Relaxed structures from a DFT study of interstitial N in C (Fd-3m)

They can include metastable forms and reference structures, such as a clean host or a free molecule. Learned potentials proposed many of the starting structures, and made any amorphous part.

A periodic cell (C128N, charge -3), relaxed in r2SCAN with forces of up to 0.20 eV/Å left:
129
Lattice="7.1195 -7.1195 0 7.1195 0 7.1195 0 -7.1195 7.1195" pbc="T T T"
C 6.685 -5.785 1.345
C 4.896 -3.997 1.346
C 3.128 -2.223 1.337
C 1.339 -0.436 1.337
C 7.565 -8.454 2.226
C 5.786 -6.677 2.227
C 4.003 -4.893 2.229
C 2.225 -3.114 2.225
C 6.674 -7.564 3.115
C 4.895 -5.785 3.116
C 8.441 -5.785 3.106
C 3.116 -4.006 3.116
C 6.676 -4.006 3.116
C 1.339 -2.224 3.125
C 4.898 -2.238 3.107
C 3.079 -0.486 3.075
C 7.565 -10.233 3.989
C 5.786 -8.452 4.003
C 9.344 -8.454 3.991
C 4.005 -6.674 4.007
C 7.559 -6.679 4.002
C 2.227 -4.893 4.003
C 5.782 -4.897 4.006
C 4.003 -3.12 4.003
C 6.685 -9.334 4.895
C 4.896 -7.564 4.896
C 8.442 -7.575 4.896
C 3.116 -5.785 4.895
C 6.673 -5.784 4.894
C 10.02 -5.781 4.899
C 1.344 -3.999 4.894
C 4.896 -4.006 4.895
C 8.441 -3.994 4.896
C 3.11 -2.235 4.894
C 6.687 -2.238 4.895
C 4.908 -0.624 4.886
C 7.599 -12.016 5.784
C 5.786 -10.188 5.787
C 9.344 -10.235 5.778
C 4.002 -8.451 5.787
C 7.562 -8.454 5.777
C 11.129 -8.495 5.781
C 2.227 -6.677 5.787
C 5.784 -6.673 5.783
C 9.29 -6.672 5.785
C 4.006 -4.896 5.784
C 7.558 -4.892 5.789
C 5.787 -3.118 5.788
C 6.675 -11.124 6.675
C 4.897 -9.332 6.684
C 8.457 -9.343 6.673
C 3.116 -7.565 6.674
C 6.675 -7.564 6.674
C 10.24 -7.558 6.667
C 1.343 -5.786 6.681
C 4.896 -5.786 6.674
C 8.442 -5.784 6.687
C 3.116 -4.006 6.675
C 6.675 -4.005 6.675
C 10.192 -3.957 6.723
C 4.898 -2.233 6.683
C 8.457 -2.225 6.666
C 6.727 -0.493 6.723
C 12.022 -5.776 6.84
C 7.566 -13.811 7.566
C 5.786 -12.013 7.608
C 9.343 -12.022 7.564
C 3.991 -10.231 7.568
C 7.562 -10.237 7.561
C 11.132 -10.236 7.564
C 2.225 -8.455 7.566
C 5.779 -8.455 7.564
C 12.924 -8.453 7.564
C 9.351 -8.449 7.559
C 4.002 -6.677 7.56
C 7.563 -6.667 7.565
C 11.128 -6.671 7.602
C 5.786 -4.892 7.561
C 9.343 -4.878 7.566
C 7.565 -3.115 7.566
C 4.898 -7.574 8.441
C 3.109 -5.786 8.445
C 6.686 -5.785 8.442
C 4.898 -3.997 8.447
C 8.457 -11.126 8.456
C 6.676 -9.346 8.455
C 10.24 -9.346 8.454
C 8.457 -7.563 8.453
C 12.017 -7.572 8.462
C 10.23 -5.783 8.463
C 8.456 -4.014 8.456
C 6.669 -2.225 8.456
C 9.344 -13.808 9.346
C 7.563 -12.022 9.344
C 11.129 -12.019 9.304
C 5.778 -10.237 9.345
C 12.924 -10.236 9.346
C 3.994 -8.455 9.344
C 7.564 -8.452 9.348
C 11.131 -8.455 9.345
C 5.788 -6.677 9.295
C 9.345 -6.668 9.344
C 7.564 -4.879 9.345
C 9.351 -10.241 9.351
C 4.905 -5.796 10.052
C 10.241 -11.132 10.242
C 8.458 -9.346 10.237
C 12.017 -9.337 10.227
C 6.676 -7.566 10.234
C 10.236 -7.564 10.234
C 8.463 -5.784 10.228
C 6.724 -3.958 10.189
C 9.291 -12.014 11.128
C 7.564 -10.235 11.133
C 11.128 -10.196 11.13
C 5.789 -8.504 11.123
C 9.345 -8.454 11.131
C 7.599 -6.674 11.126
C 11.172 -13.748 11.169
C 12.824 -12.091 11.195
N 11.962 -12.909 12.001
C 12.023 -10.953 12.026
C 10.228 -9.336 12.016
C 8.463 -7.572 12.015
C 6.82 -5.785 12.014
C 12.821 -13.72 12.823
C 11.174 -12.074 12.845
C 9.343 -10.234 12.921
C 7.565 -8.456 12.921

A periodic cell (C128N, charge -1), relaxed in r2SCAN:
129
Lattice="7.1195 -7.1195 0 7.1195 0 7.1195 0 -7.1195 7.1195" pbc="T T T"
N 6.912 -6.675 0.445
C 4.855 -3.983 1.332
C 3.16 -2.249 1.332
C 6.431 -5.767 1.352
C 1.554 -0.479 1.371
C 7.596 -8.413 2.185
C 3.978 -4.889 2.231
C 2.231 -3.11 2.223
C 5.683 -6.665 2.265
C 6.674 -7.544 3.088
C 4.856 -5.787 3.136
C 8.459 -5.81 3.084
C 3.107 -4.001 3.117
C 6.669 -4.02 3.098
C 1.34 -2.212 3.102
C 4.907 -2.228 3.117
C 3.163 -0.443 3.14
C 7.576 -10.234 4.004
C 5.794 -8.454 3.989
C 9.351 -8.452 4
C 4.005 -6.67 4.003
C 7.564 -6.675 3.987
C 2.232 -4.896 4.008
C 5.779 -4.896 3.999
C 4.005 -3.115 4.004
C 6.682 -9.35 4.888
C 4.912 -7.566 4.883
C 8.451 -7.566 4.884
C 3.161 -5.786 4.87
C 6.68 -5.783 4.884
C 10.218 -5.782 4.881
C 1.34 -4.017 4.907
C 4.907 -4.001 4.891
C 8.449 -3.998 4.888
C 3.107 -2.228 4.891
C 6.67 -2.207 4.911
C 4.857 -0.441 4.873
C 2.316 -6.654 5.743
C 7.596 -12.054 5.824
C 5.795 -10.249 5.784
C 9.351 -10.238 5.786
C 4.036 -8.46 5.778
C 7.566 -8.46 5.778
C 11.098 -8.459 5.778
C 5.798 -6.675 5.777
C 9.329 -6.673 5.776
C 4.032 -4.888 5.778
C 7.562 -4.889 5.778
C 5.78 -3.109 5.787
C 1.554 -5.749 6.638
C 6.675 -11.151 6.693
C 4.912 -9.356 6.672
C 8.451 -9.355 6.672
C 3.176 -7.574 6.664
C 6.683 -7.569 6.67
C 10.208 -7.568 6.67
C 4.921 -5.781 6.67
C 8.448 -5.78 6.671
C 11.947 -5.77 6.66
C 3.162 -3.979 6.676
C 6.681 -3.994 6.673
C 10.218 -3.991 6.672
C 4.857 -2.245 6.677
C 8.459 -2.195 6.7
C 6.436 -0.463 6.654
C 9.437 -11.973 7.542
C 5.683 -11.973 7.574
C 7.563 -10.251 7.563
C 4.005 -10.235 7.568
C 11.126 -10.231 7.56
C 2.316 -8.494 7.584
C 5.798 -8.462 7.563
C 9.329 -8.462 7.565
C 12.805 -8.494 7.554
C 1.063 -6.658 7.581
C 4.048 -6.674 7.564
C 7.564 -6.674 7.564
C 11.078 -6.674 7.564
C 5.798 -4.886 7.565
C 9.329 -4.886 7.563
C 7.564 -3.097 7.564
C 8.458 -11.154 8.427
C 6.676 -2.197 8.435
C 6.68 -9.354 8.455
C 10.217 -9.357 8.455
C 4.921 -7.568 8.457
C 8.448 -7.568 8.457
C 11.947 -7.578 8.467
C 3.178 -5.775 8.463
C 6.684 -5.78 8.458
C 10.208 -5.78 8.458
C 4.912 -3.993 8.456
C 8.451 -3.994 8.455
C 7.54 -12.071 9.286
C 11.155 -12.008 9.35
C 9.33 -10.252 9.342
C 5.779 -10.239 9.342
C 12.914 -10.219 9.343
C 7.561 -8.46 9.35
C 7.566 -4.888 9.35
C 9.438 -13.816 9.386
C 4.032 -8.46 9.35
C 11.087 -8.463 9.352
C 5.798 -6.673 9.351
C 9.329 -6.675 9.352
C 10.238 -11.128 10.229
C 8.449 -9.35 10.239
C 12.011 -9.341 10.23
C 6.68 -7.565 10.244
C 10.218 -7.566 10.247
C 4.912 -5.782 10.245
C 8.451 -5.782 10.244
C 6.682 -3.998 10.24
C 11.125 -13.797 11.126
C 9.33 -12.015 11.106
C 12.914 -12.013 11.139
C 7.554 -10.234 11.124
C 11.122 -10.234 11.123
C 5.779 -8.452 11.129
C 9.33 -8.453 11.141
C 7.564 -6.674 11.14
C 12.01 -11.127 12.016
C 10.238 -9.34 12.018
C 8.459 -7.539 12.043
C 6.675 -5.803 12.04
C 12.804 -13.803 12.862
C 11.087 -12.005 12.895
C 9.33 -10.216 12.904
C 7.54 -8.399 12.958

A periodic cell (C128N, charge +1), relaxed in r2SCAN with forces of up to 0.17 eV/Å left:
129
Lattice="7.1195 -7.1195 0 7.1195 0 7.1195 0 -7.1195 7.1195" pbc="T T T"
N 6.908 -6.674 0.445
C 4.854 -3.976 1.335
C 3.152 -2.249 1.334
C 1.532 -0.515 1.344
C 6.456 -5.724 1.35
C 7.579 -8.431 2.186
C 3.978 -4.888 2.229
C 2.226 -3.116 2.222
C 5.698 -6.663 2.263
C 6.677 -7.543 3.087
C 4.857 -5.779 3.137
C 8.455 -5.798 3.091
C 3.107 -4.002 3.119
C 6.667 -4.01 3.103
C 1.338 -2.219 3.103
C 4.903 -2.228 3.118
C 3.144 -0.45 3.123
C 7.569 -10.234 4.004
C 5.793 -8.454 3.987
C 9.344 -8.453 3.998
C 3.999 -6.675 4.008
C 7.564 -6.673 3.989
C 2.224 -4.896 4.01
C 5.779 -4.895 4.001
C 4.003 -3.115 4.005
C 6.681 -9.345 4.886
C 4.911 -7.564 4.881
C 8.451 -7.565 4.884
C 3.144 -5.779 4.885
C 6.678 -5.783 4.885
C 10.219 -5.782 4.881
C 1.339 -4.01 4.905
C 4.904 -4.001 4.891
C 8.45 -4.003 4.887
C 3.106 -2.227 4.889
C 6.667 -2.219 4.905
C 4.857 -0.45 4.872
C 7.579 -12.036 5.823
C 5.793 -10.241 5.78
C 9.346 -10.232 5.786
C 4.04 -8.463 5.773
C 7.565 -8.456 5.778
C 11.098 -8.46 5.779
C 2.309 -6.685 5.759
C 5.797 -6.677 5.777
C 9.332 -6.672 5.775
C 4.027 -4.887 5.782
C 7.563 -4.894 5.777
C 5.778 -3.116 5.788
C 6.669 -11.131 6.691
C 4.911 -9.354 6.671
C 8.452 -9.345 6.673
C 3.181 -7.582 6.663
C 6.683 -7.566 6.671
C 10.212 -7.566 6.669
C 4.921 -5.78 6.669
C 8.45 -5.783 6.67
C 11.956 -5.771 6.663
C 1.532 -5.714 6.665
C 3.153 -3.979 6.675
C 6.679 -4.003 6.671
C 10.222 -3.998 6.671
C 4.855 -2.252 6.674
C 8.465 -2.224 6.687
C 6.456 -0.504 6.658
C 5.69 -11.955 7.568
C 9.446 -11.958 7.573
C 4.003 -10.234 7.564
C 7.563 -10.236 7.564
C 11.122 -10.233 7.564
C 2.327 -8.51 7.555
C 5.796 -8.459 7.561
C 9.332 -8.457 7.566
C 12.81 -8.512 7.56
C 1.046 -6.674 7.565
C 4.048 -6.674 7.564
C 7.565 -6.674 7.564
C 11.085 -6.674 7.564
C 5.797 -4.89 7.567
C 9.333 -4.89 7.562
C 7.563 -3.112 7.563
C 8.465 -11.125 8.441
C 6.67 -2.217 8.437
C 10.221 -9.35 8.457
C 6.679 -9.345 8.456
C 4.92 -7.568 8.458
C 8.449 -7.565 8.458
C 11.956 -7.577 8.464
C 3.181 -5.766 8.465
C 6.683 -5.783 8.458
C 10.212 -5.782 8.458
C 4.911 -3.995 8.456
C 8.452 -4.002 8.455
C 7.553 -12.033 9.307
C 5.778 -10.231 9.34
C 12.912 -10.227 9.347
C 4.027 -8.461 9.346
C 9.429 -13.783 9.37
C 11.16 -12.004 9.355
C 9.339 -10.237 9.351
C 7.562 -8.455 9.351
C 11.094 -8.459 9.353
C 5.796 -6.671 9.352
C 9.331 -6.675 9.353
C 7.565 -4.892 9.35
C 10.242 -11.124 10.232
C 8.45 -9.344 10.241
C 12.012 -9.342 10.23
C 6.679 -7.565 10.244
C 10.219 -7.566 10.246
C 4.912 -5.783 10.248
C 8.451 -5.784 10.244
C 6.681 -4.003 10.241
C 11.119 -13.793 11.119
C 9.337 -12.011 11.109
C 12.913 -12.013 11.141
C 7.56 -10.234 11.123
C 11.126 -10.233 11.123
C 5.779 -8.453 11.126
C 9.337 -8.457 11.139
C 7.564 -6.674 11.14
C 12.011 -11.126 12.017
C 10.242 -9.344 12.016
C 8.455 -7.55 12.037
C 6.676 -5.805 12.041
C 12.817 -13.804 12.865
C 11.094 -12.008 12.895
C 9.339 -10.23 12.897
C 7.553 -8.434 12.94

A periodic cell (C128N, charge -1), relaxed in r2SCAN with forces of up to 0.13 eV/Å left:
129
Lattice="7.1195 -7.1195 0 7.1195 0 7.1195 0 -7.1195 7.1195" pbc="T T T"
C 4.919 -4.012 1.342
C 3.131 -2.247 1.343
C 1.342 -0.497 1.342
C 6.641 -5.894 1.355
C 7.565 -8.487 2.236
C 5.768 -6.723 2.231
C 4.021 -4.897 2.234
C 2.235 -3.129 2.237
C 6.675 -7.598 3.13
C 4.909 -5.796 3.121
C 3.129 -4.014 3.129
C 6.74 -4.035 3.066
C 1.343 -2.246 3.13
C 4.921 -2.245 3.121
C 3.132 -0.486 3.132
C 8.451 -5.892 3.165
C 7.569 -10.245 4.023
C 5.786 -8.471 4.016
C 9.352 -8.478 4.024
C 4.014 -6.668 4.016
C 7.573 -6.722 4.036
C 2.233 -4.896 4.023
C 5.804 -4.906 3.999
C 4.016 -3.126 4.019
C 6.684 -9.343 4.906
C 4.901 -7.57 4.902
C 8.459 -7.57 4.901
C 3.12 -5.796 4.909
C 6.685 -5.796 4.899
C 10.241 -5.78 4.888
C 1.341 -4.013 4.919
C 4.901 -4.02 4.904
C 8.464 -4.011 4.885
C 3.12 -2.244 4.92
C 6.685 -2.246 4.885
C 4.903 -0.453 4.903
C 7.589 -12.022 5.82
C 5.803 -10.237 5.804
C 9.323 -10.238 5.822
C 4.014 -8.473 5.789
C 11.127 -8.46 5.796
C 7.571 -8.415 5.767
C 2.228 -6.723 5.772
C 5.786 -6.67 5.789
C 9.352 -6.665 5.781
C 3.995 -4.907 5.807
C 7.57 -4.896 5.782
C 5.785 -3.127 5.787
C 8.441 -9.258 6.639
C 1.352 -5.893 6.642
C 6.722 -11.097 6.722
C 4.906 -9.343 6.685
C 3.13 -7.597 6.676
C 6.675 -7.543 6.675
C 10.248 -7.54 6.675
C 4.896 -5.796 6.684
C 8.463 -5.776 6.675
C 12.038 -5.781 6.683
C 3.059 -4.033 6.743
C 6.675 -4.014 6.676
C 10.248 -4.01 6.675
C 4.885 -2.245 6.685
C 8.461 -2.247 6.675
C 6.673 -0.489 6.674
C 7.537 -10.023 7.534
C 7.555 -13.87 7.559
C 9.369 -12.264 7.554
C 5.818 -12.022 7.592
C 4.021 -10.247 7.569
C 11.097 -10.238 7.598
C 2.236 -8.488 7.568
C 12.897 -8.479 7.572
C 5.766 -8.418 7.575
C 9.36 -8.4 7.562
C 4.033 -6.722 7.576
C 7.567 -6.656 7.567
C 11.14 -6.665 7.57
C 5.778 -4.897 7.571
C 9.354 -4.893 7.569
C 7.566 -3.13 7.568
C 6.642 -9.26 8.441
N 8.461 -11.784 8.465
C 8.465 -10.514 8.461
C 10.283 -9.259 8.482
C 4.902 -7.571 8.46
C 12.022 -7.57 8.466
C 8.463 -7.528 8.461
C 3.164 -5.891 8.452
C 6.674 -5.777 8.461
C 10.249 -5.777 8.461
C 4.883 -4.011 8.463
C 8.462 -4.011 8.463
C 6.674 -2.248 8.462
C 11.103 -12.022 9.333
C 5.821 -10.241 9.326
C 9.364 -13.87 9.366
C 7.551 -12.262 9.371
C 12.898 -10.246 9.354
C 9.388 -10.024 9.387
C 4.022 -8.479 9.354
C 7.561 -8.4 9.36
C 11.154 -8.414 9.35
C 5.78 -6.665 9.354
C 9.354 -6.657 9.355
C 7.566 -4.895 9.355
C 10.203 -11.098 10.202
C 12.017 -9.343 10.239
C 6.677 -7.541 10.248
C 10.25 -7.542 10.249
C 4.887 -5.781 10.242
C 6.677 -4.009 10.247
C 8.483 -9.258 10.281
C 8.462 -5.777 10.25
C 11.128 -13.805 11.131
C 9.33 -12.022 11.104
C 12.904 -12.015 11.137
C 7.598 -10.239 11.101
C 11.118 -10.238 11.119
C 5.795 -8.46 11.129
C 7.568 -6.665 11.142
C 9.349 -8.415 11.156
C 12.023 -11.12 12.021
C 10.24 -9.344 12.016
C 8.466 -7.57 12.022
C 6.683 -5.78 12.036
C 12.914 -13.804 12.914
C 11.137 -12.016 12.906
C 9.353 -10.244 12.901
C 7.569 -8.479 12.9

A periodic cell (C280N, charge -1), relaxed in r2SCAN:
281
Lattice="0 -7.1195 10.6792 -7.1195 -10.6792 0 10.6792 0 -7.1195" pbc="T T T"
C 4.003 -10.234 -6.677
C 9.341 -1.333 -6.67
C 3.115 -9.334 -5.793
C 4.897 -7.563 -5.786
C 6.682 -5.784 -5.769
C 8.453 -4.008 -5.765
C 8.45 -0.409 -5.809
C 2.225 -10.212 -4.906
C 4.007 -8.451 -4.899
C 5.791 -6.681 -4.891
C 7.586 -4.901 -4.867
C 5.799 -3.107 -4.878
C 9.315 -3.11 -4.866
C 7.563 -1.271 -4.933
C 8.432 -2.124 -4.053
C 3.116 -11.095 -4.011
C 1.333 -9.326 -4.013
C 4.894 -9.346 -4.009
C 3.118 -7.559 -4.008
C 6.67 -7.599 -4.012
C 4.91 -5.784 -3.998
C 6.713 -3.974 -3.963
C 4.893 -2.209 -4
C 6.662 -0.406 -4.018
C 7.524 -2.892 -3.152
C 2.233 -11.952 -3.128
C 0.44 -10.207 -3.122
C 4.009 -10.22 -3.119
C 5.78 -8.473 -3.118
C 2.225 -8.445 -3.118
C 0.445 -6.672 -3.114
C 4.008 -6.678 -3.113
C 7.553 -6.745 -3.128
C 2.23 -4.899 -3.113
C 5.808 -4.9 -3.092
C 4.011 -3.115 -3.114
C 5.744 -1.271 -3.118
C 3.161 -12.804 -2.206
C -2.252 -11.092 -2.233
C 1.33 -11.084 -2.227
C 4.915 -11.096 -2.222
C -0.452 -9.327 -2.229
C 3.11 -9.338 -2.225
C 1.335 -7.559 -2.226
C 4.876 -7.594 -2.222
C 6.628 -5.894 -2.212
C -0.446 -5.786 -2.222
C 3.119 -5.786 -2.224
N 8.455 -4.661 -2.225
C 1.338 -4.012 -2.221
C 4.907 -4.006 -2.225
C 8.453 -3.386 -2.226
C 3.117 -2.228 -2.224
C 6.624 -2.124 -2.246
C 5.81 -3.11 -1.364
C 2.262 -13.571 -1.298
C 0.431 -11.953 -1.328
C 4.04 -11.954 -1.335
C -1.346 -10.217 -1.34
C 2.222 -10.214 -1.333
C 5.796 -10.226 -1.334
C 3.995 -8.464 -1.334
C 7.567 -8.479 -1.329
C -3.124 -8.448 -1.338
C 0.443 -8.446 -1.336
C -1.338 -6.673 -1.333
C 2.226 -6.674 -1.333
C 5.751 -6.733 -1.334
C 7.544 -5.143 -1.312
C 0.445 -4.899 -1.329
C 4.011 -4.898 -1.334
C 2.225 -3.119 -1.332
C 4.003 -1.333 -1.34
C 3.074 -14.652 -0.485
C -2.232 -9.344 -0.455
C 6.732 -4.026 -0.505
C 4.907 -2.23 -0.455
C 4.894 -12.888 -0.447
C 1.354 -12.804 -0.399
C -4.008 -11.129 -0.448
C -0.452 -11.096 -0.445
C 3.123 -11.091 -0.434
C 1.333 -9.331 -0.442
C 4.896 -9.345 -0.439
C -4.011 -7.562 -0.447
C -0.447 -7.564 -0.447
C 3.113 -7.566 -0.443
C 6.668 -7.598 -0.432
C 8.445 -5.894 -0.395
C -2.226 -5.787 -0.438
C 1.335 -5.788 -0.442
C 4.895 -5.799 -0.448
C -0.446 -4.012 -0.434
C 3.117 -4.008 -0.443
C 1.333 -2.231 -0.439
C 0.473 -13.787 0.414
C 3.988 -13.784 0.431
C -1.331 -12.013 0.435
C 5.785 -12.012 0.449
C -3.118 -10.241 0.438
C 0.443 -10.219 0.45
C -4.897 -8.457 0.441
C -1.339 -8.467 0.432
C 2.224 -8.449 0.45
C -3.115 -6.68 0.448
C 0.445 -6.678 0.447
C 4.003 -6.677 0.447
C 5.802 -4.906 0.426
C 9.324 -4.899 0.421
C 4.011 -3.119 0.439
C 2.223 -1.34 0.445
C 2.225 -11.954 0.482
C 4.008 -10.222 0.453
C 5.784 -8.469 0.454
C 7.567 -6.733 0.483
C -1.336 -4.9 0.457
C 2.221 -4.898 0.451
C 0.438 -3.12 0.457
C 1.336 -14.68 1.317
C -4.006 -12.911 1.333
C -0.437 -12.908 1.316
C 3.112 -12.887 1.337
C -5.788 -11.129 1.334
C -2.225 -11.131 1.327
C 4.896 -11.121 1.341
C -4.008 -9.356 1.328
C 6.675 -9.355 1.346
C -0.445 -9.348 1.332
C 3.118 -9.335 1.344
C -2.225 -7.597 1.313
C 1.336 -7.566 1.339
C 4.896 -7.566 1.338
C -0.449 -5.801 1.338
C 3.115 -5.787 1.336
C 6.678 -5.796 1.333
C 10.228 -5.784 1.322
C 1.323 -4.012 1.348
C 4.906 -4.01 1.321
C 1.34 -11.094 1.357
C 8.454 -7.599 1.359
C -0.453 -2.23 1.351
C 3.999 -15.572 2.216
C -1.329 -13.794 2.211
C 2.226 -13.79 2.215
C -6.681 -12.012 2.229
C -3.116 -12.019 2.219
C 0.449 -12.013 2.221
C 4.008 -12.01 2.231
C -4.898 -10.242 2.221
C -1.334 -10.245 2.22
C 2.229 -10.222 2.241
C 5.787 -10.238 2.234
C -3.117 -8.479 2.214
C 0.45 -8.469 2.225
C 4.008 -8.451 2.23
C 7.566 -8.472 2.243
C -1.336 -6.735 2.192
C 2.227 -6.677 2.228
C 5.784 -6.675 2.225
C 9.343 -6.678 2.223
C 0.427 -4.907 2.245
C 4.007 -4.895 2.219
C 7.566 -4.89 2.21
C 2.216 -3.118 2.229
C 1.334 -16.452 3.101
C -0.444 -14.68 3.104
C 3.114 -14.679 3.107
C -5.8 -12.909 3.121
C -2.224 -12.907 3.107
C 1.338 -12.903 3.109
C 4.897 -12.9 3.12
C -4.007 -11.133 3.111
C -0.443 -11.132 3.111
C 3.121 -11.121 3.122
C 6.677 -11.126 3.126
C -2.224 -9.364 3.109
C 8.454 -9.355 3.13
C 1.343 -9.347 3.123
C 4.897 -9.343 3.12
C -0.434 -7.6 3.108
C 3.119 -7.566 3.119
C 6.673 -7.562 3.116
C -2.212 -5.895 3.069
C 1.335 -5.798 3.12
C 4.894 -5.782 3.113
C 3.112 -4.006 3.113
C -0.503 -4.027 3.175
C -1.336 -15.565 3.997
C 2.226 -15.566 3.995
C -3.117 -13.793 4
C 0.446 -13.791 3.998
C 4.008 -13.793 4.003
C -4.898 -12.014 4.006
C -1.335 -12.019 4.001
C 2.231 -12.016 4.005
C 5.792 -12.015 4.016
C -3.115 -10.247 4.003
C 0.451 -10.245 4.006
C 4.016 -10.237 4.014
C 7.565 -10.238 4.021
C -1.329 -8.485 4.002
C 2.24 -8.468 4.013
C 5.783 -8.45 4.007
C 0.481 -6.734 4.007
C 4.003 -6.67 4.005
C 7.565 -6.653 3.987
C -1.311 -5.144 3.985
C 2.218 -4.895 4.004
C 0.418 -3.109 4.033
C -0.448 -16.448 4.885
C -2.229 -14.678 4.89
C 1.336 -14.677 4.887
C -4.009 -12.904 4.893
C -0.445 -12.905 4.891
C 3.122 -12.903 4.896
C -2.225 -11.133 4.894
C 1.341 -11.131 4.896
C 4.908 -11.122 4.907
C -3.999 -9.353 4.896
C -0.439 -9.365 4.896
C 3.125 -9.351 4.898
C 6.677 -9.329 4.897
C -2.22 -7.609 4.897
C 1.357 -7.596 4.897
C 4.892 -7.556 4.895
C -0.395 -5.894 4.885
C 3.109 -5.781 4.895
C 1.322 -4.004 4.895
C -3.122 -15.565 5.782
C 0.444 -15.561 5.777
C -4.904 -13.79 5.784
C -1.337 -13.791 5.782
C 2.228 -13.791 5.782
C -3.117 -12.017 5.785
C 0.448 -12.019 5.784
C 4.016 -12.016 5.791
C -1.332 -10.249 5.788
C 2.233 -10.242 5.789
C 0.456 -8.48 5.79
C 4.003 -8.45 5.786
C -1.317 -6.745 5.801
C 2.221 -6.675 5.784
C 5.777 -6.652 5.777
C 0.421 -4.898 5.763
C -2.236 -16.448 6.671
C -4.014 -14.677 6.673
C -0.448 -14.676 6.672
C -2.227 -12.904 6.674
C 1.337 -12.905 6.674
C -4.003 -11.125 6.678
C -0.443 -11.134 6.678
C 3.123 -11.128 6.678
C -2.222 -9.363 6.683
C 1.341 -9.358 6.679
C -0.436 -7.602 6.685
C 3.109 -7.558 6.675
C 1.319 -5.78 6.669
C -3.134 -17.332 7.564
C -4.911 -15.565 7.559
C -1.341 -15.561 7.562
C -3.121 -13.79 7.565
C -1.335 -12.018 7.569
C -3.112 -10.245 7.573
C 0.449 -10.246 7.57
C -1.33 -8.481 7.578
C 2.226 -8.458 7.566
C 0.441 -6.681 7.561
C -5.798 -14.674 8.446
C -4.021 -16.451 8.45
C -2.232 -14.677 8.453
C -4.008 -12.901 8.458
C -2.224 -11.131 8.463
C -0.442 -9.359 8.464
C 1.333 -7.568 8.454
C -4.899 -17.354 9.341
C -4.901 -13.791 9.344
C 0.445 -8.46 9.348
C -3.115 -12.018 9.353
C -1.333 -10.244 9.356
C -5.789 -16.463 10.229
C -0.445 -7.567 10.235
